Relaxed structures: LaTiO3

In LaTiO3, one La atom in 8 was replaced by Sc or Sr. All runs used one cell of 40 atoms, in which the atoms and the lattice relaxed.

LaTiO3 (Pnma), relaxed in r2SCAN+SOC:
{"group": "Pnma", "cell": {"a": 5.597, "b": 7.888, "c": 5.564}, "sites": [["La", "4c", 0.0375, 0.25, 0.505], ["O", "4c", 0.0092, 0.75, 0.9374], ["O", "8d", 0.2138, 0.5333, 0.2871], ["Ti", "4a", 0, 0, 0]]}

Sc substituting for La in LaTiO3 (Pnma), 1 in 8, relaxed in r2SCAN:
40
Lattice="-5.5743 0 5.5423 5.5375 0 5.505 0 7.8912 0" pbc="T T T"
Ti 0.017 3.962 0.024
Ti 0.017 7.875 0.024
O -0.143 1.973 0.297
O -1.02 4.4 1.744
O -1.02 7.437 1.744
Ti 2.726 3.955 2.748
Ti 2.726 7.881 2.748
La -0.238 1.973 2.786
Ti -2.756 3.957 2.776
Ti -2.756 7.88 2.776
Sc 0.145 5.918 2.878
O 2.322 5.918 3
O -2.872 5.918 3.187
O 1.151 0.287 3.912
O 1.151 3.659 3.912
O 3.92 0.076 4.373
O -1.63 0.329 4.375
O -1.63 3.617 4.375
O 3.92 3.869 4.373
O -0.167 5.918 4.923
La 2.583 1.973 5.383
Ti -0.028 0 5.497
La -3.024 1.973 5.533
Ti -0.028 3.945 5.497
La 3.031 5.918 5.538
La -2.662 5.918 5.616
O 0.059 1.973 5.866
O -3.917 4.018 6.647
O -3.917 7.818 6.647
O 1.593 4.26 6.666
O 1.593 7.577 6.666
O -1.209 4.269 7.125
O -1.209 7.567 7.125
O 2.828 1.973 7.84
O -2.661 1.973 8.089
La -0.181 1.973 8.273
La 0.236 5.918 8.279
O 1.143 0.294 9.437
O 1.143 3.651 9.437
O 0.099 5.918 10.715

Sc substituting for La in LaTiO3 (Pnma), 1 in 8, relaxed in PBEsol:
40
Lattice="-5.542 0 5.4927 5.5141 0 5.4646 0 7.8341 0" pbc="T T T"
Ti 0.019 3.93 0.022
Ti 0.019 7.822 0.022
O -0.124 1.959 0.296
O -1.009 4.37 1.735
O -1.009 7.381 1.735
Ti -2.744 3.924 2.747
Ti 2.721 3.927 2.73
Ti -2.744 7.827 2.747
Ti 2.721 7.824 2.73
La -0.245 1.959 2.771
Sc 0.156 5.876 2.846
O 2.318 5.876 3.002
O -2.858 5.876 3.151
O 1.146 0.288 3.881
O 1.146 3.629 3.881
O 3.907 0.087 4.344
O -1.622 0.329 4.34
O -1.622 3.588 4.34
O 3.907 3.83 4.344
O -0.177 5.876 4.873
La 2.56 1.959 5.335
Ti -0.025 0.001 5.456
La -3.015 1.959 5.49
Ti -0.025 3.916 5.456
La 3.037 5.876 5.497
La -2.636 5.876 5.558
O 0.062 1.959 5.815
O -3.887 4.005 6.587
O 1.591 4.232 6.608
O 1.591 7.519 6.608
O -3.887 7.746 6.587
O -1.194 4.237 7.069
O -1.194 7.514 7.069
O 2.815 1.959 7.777
O -2.65 1.959 8.021
La -0.186 1.959 8.211
La 0.25 5.876 8.208
O 1.145 0.289 9.358
O 1.145 3.628 9.358
O 0.097 5.876 10.624

Sc substituting for La in LaTiO3 (Pnma), 1 in 8, relaxed in HSE06:
40
Lattice="-5.5723 0 5.5796 5.4923 0 5.4987 0 7.8654 0" pbc="T T T"
Ti 0.011 3.958 0.031
Ti 0.011 7.84 0.031
O -0.205 1.966 0.363
O -0.988 4.404 1.737
O -0.988 7.394 1.737
Ti 2.695 3.945 2.74
Ti 2.695 7.853 2.74
La -0.388 1.966 2.836
Ti -2.753 3.944 2.798
Ti -2.753 7.854 2.798
Sc 0.094 5.899 2.93
O 2.258 5.899 2.988
O -2.757 5.899 3.293
O 1.136 0.286 3.875
O 1.136 3.647 3.875
O 3.853 0.081 4.379
O -1.626 0.397 4.44
O -1.626 3.535 4.44
O 3.853 3.851 4.379
O -0.24 5.899 4.931
La 2.571 1.966 5.312
Ti -0.039 0.014 5.521
Ti -0.039 3.919 5.521
La 3.093 5.899 5.517
La -3.157 1.966 5.564
La -2.651 5.899 5.713
O 0.138 1.966 5.867
O 1.55 4.304 6.634
O 1.55 7.494 6.634
O -3.894 4.016 6.677
O -3.894 7.782 6.677
O -1.237 4.267 7.201
O -1.237 7.531 7.201
O 2.687 1.966 7.766
O -2.664 1.966 8.116
La -0.207 1.966 8.211
La 0.346 5.899 8.28
O 1.057 0.332 9.472
O 1.057 3.6 9.472
O 0.115 5.899 10.709

Sr substituting for La in LaTiO3 (Pnma), 1 in 8, relaxed in r2SCAN:
40
Lattice="-5.5765 0 5.5627 5.5766 0 5.5629 0 7.8816 0" pbc="T T T"
Ti -0.004 3.943 0.011
Ti -0.004 7.879 0.011
O 0.06 1.97 0.326
O -1.234 4.149 1.551
O -1.234 7.673 1.551
La -0.176 1.97 2.804
Ti -2.78 3.943 2.774
Ti 2.783 3.945 2.781
Sr 0.154 5.911 2.767
Ti -2.78 7.879 2.774
Ti 2.783 7.877 2.781
O -2.856 5.911 3.115
O 2.787 5.911 3.111
O 1.223 0.269 3.999
O 1.223 3.672 3.999
O -1.582 0.255 4.365
O 3.998 0.263 4.356
O -1.582 3.685 4.365
O 3.998 3.678 4.356
O -0.055 5.911 5.292
La -2.971 1.97 5.544
La 2.616 1.97 5.543
Ti 0.002 3.951 5.561
La -2.619 5.911 5.589
La 2.967 5.911 5.581
Ti 0.002 7.872 5.561
O 0.059 1.97 5.906
O -3.975 4.165 6.744
O -3.975 7.657 6.744
O 1.579 4.189 6.768
O 1.579 7.634 6.768
O -1.202 4.173 7.15
O -1.202 7.649 7.15
O -2.738 1.97 8.006
O 2.818 1.97 8.022
La 0.165 5.911 8.307
La -0.171 1.97 8.368
O 1.201 0.25 9.54
O 1.201 3.691 9.54
O -0.056 5.911 10.78

Sr substituting for La in LaTiO3 (Pnma), 1 in 8, relaxed in PBEsol:
40
Lattice="-5.5469 0 5.5176 5.5471 0 5.5178 0 7.8294 0" pbc="T T T"
Ti -0.003 3.917 0.01
Ti -0.003 7.827 0.01
O 0.061 1.957 0.321
O -1.22 4.124 1.547
O -1.22 7.62 1.547
Sr 0.165 5.872 2.745
La -0.192 1.957 2.782
Ti -2.766 3.917 2.752
Ti 2.769 3.918 2.758
Ti -2.766 7.828 2.752
Ti 2.769 7.826 2.758
O -2.843 5.872 3.091
O 2.765 5.872 3.086
O 1.21 0.274 3.959
O 1.21 3.641 3.959
O -1.58 0.255 4.337
O 3.97 0.26 4.329
O -1.58 3.659 4.337
O 3.97 3.654 4.329
O -0.057 5.872 5.247
La -2.97 1.957 5.497
La 2.586 1.957 5.494
Ti 0.002 3.923 5.517
La -2.59 5.872 5.548
La 2.968 5.872 5.537
Ti 0.002 7.821 5.517
O 0.06 1.957 5.86
O -3.946 4.136 6.681
O 1.578 4.163 6.705
O -3.946 7.608 6.681
O 1.578 7.581 6.705
O -1.19 4.149 7.1
O -1.19 7.595 7.1
O -2.717 1.957 7.941
O 2.805 1.957 7.958
La 0.181 5.872 8.237
La -0.185 1.957 8.303
O 1.187 0.249 9.454
O 1.187 3.666 9.454
O -0.055 5.872 10.691

Sr substituting for La in LaTiO3 (Pnma), 1 in 8, relaxed in r2SCAN+SOC:
40
Lattice="-5.5764 0 5.5611 5.5759 0 5.5607 0 7.8828 0" pbc="T T T"
Ti -0.003 3.943 0.011
Ti -0.003 7.881 0.011
O 0.059 1.971 0.325
O -1.234 4.149 1.55
O -1.234 7.675 1.55
La -0.175 1.971 2.804
Ti -2.781 3.944 2.774
Ti 2.782 3.946 2.78
Sr 0.153 5.912 2.768
Ti -2.781 7.881 2.774
Ti 2.782 7.878 2.78
O -2.855 5.912 3.111
O 2.787 5.912 3.111
O 1.223 0.268 3.997
O 1.223 3.673 3.997
O -1.582 0.255 4.363
O 3.997 0.262 4.354
O -1.582 3.686 4.363
O 3.997 3.679 4.354
O -0.058 5.912 5.292
La -2.971 1.971 5.543
La 2.616 1.971 5.541
Ti 0.002 3.951 5.56
La -2.621 5.912 5.586
La 2.968 5.912 5.579
Ti 0.002 7.873 5.56
O 0.059 1.971 5.902
O -3.974 4.166 6.742
O -3.974 7.658 6.742
O 1.578 4.189 6.765
O 1.578 7.635 6.765
O -1.203 4.172 7.149
O -1.203 7.652 7.149
O -2.739 1.971 8.005
O 2.818 1.971 8.019
La 0.164 5.912 8.304
La -0.172 1.971 8.363
O 1.2 0.249 9.537
O 1.2 3.692 9.537
O -0.054 5.912 10.776

Sr substituting for La in LaTiO3 (Pnma), 1 in 8, relaxed in HSE06:
40
Lattice="-5.5573 0 5.5508 5.556 0 5.5495 0 7.8573 0" pbc="T T T"
Ti -0.004 3.933 0.017
Ti -0.004 7.853 0.017
O 0.036 1.964 0.327
O -1.217 4.145 1.562
O -1.217 7.641 1.562
La -0.272 1.964 2.791
Ti -2.766 3.931 2.768
Ti 2.771 3.934 2.775
Sr 0.187 5.893 2.763
Ti -2.766 7.855 2.768
Ti 2.771 7.852 2.775
O -2.817 5.893 3.138
O 2.757 5.893 3.098
O 1.203 0.284 3.96
O 1.203 3.644 3.96
O -1.592 0.276 4.383
O 3.963 0.254 4.365
O -1.592 3.653 4.383
O 3.963 3.675 4.365
O -0.057 5.893 5.265
La -3.032 1.964 5.544
La 2.539 1.964 5.506
Ti 0.001 3.941 5.549
Ti 0.001 7.845 5.549
La -2.545 5.893 5.593
La 3.03 5.893 5.551
O 0.065 1.964 5.915
O -3.94 4.147 6.709
O 1.587 4.202 6.728
O -3.94 7.639 6.709
O 1.587 7.584 6.728
O -1.182 4.173 7.168
O -1.182 7.613 7.168
O -2.71 1.964 7.99
O 2.776 1.964 7.973
La -0.207 1.964 8.348
La 0.254 5.893 8.288
O 1.175 0.263 9.498
O 1.175 3.666 9.498
O -0.027 5.893 10.749
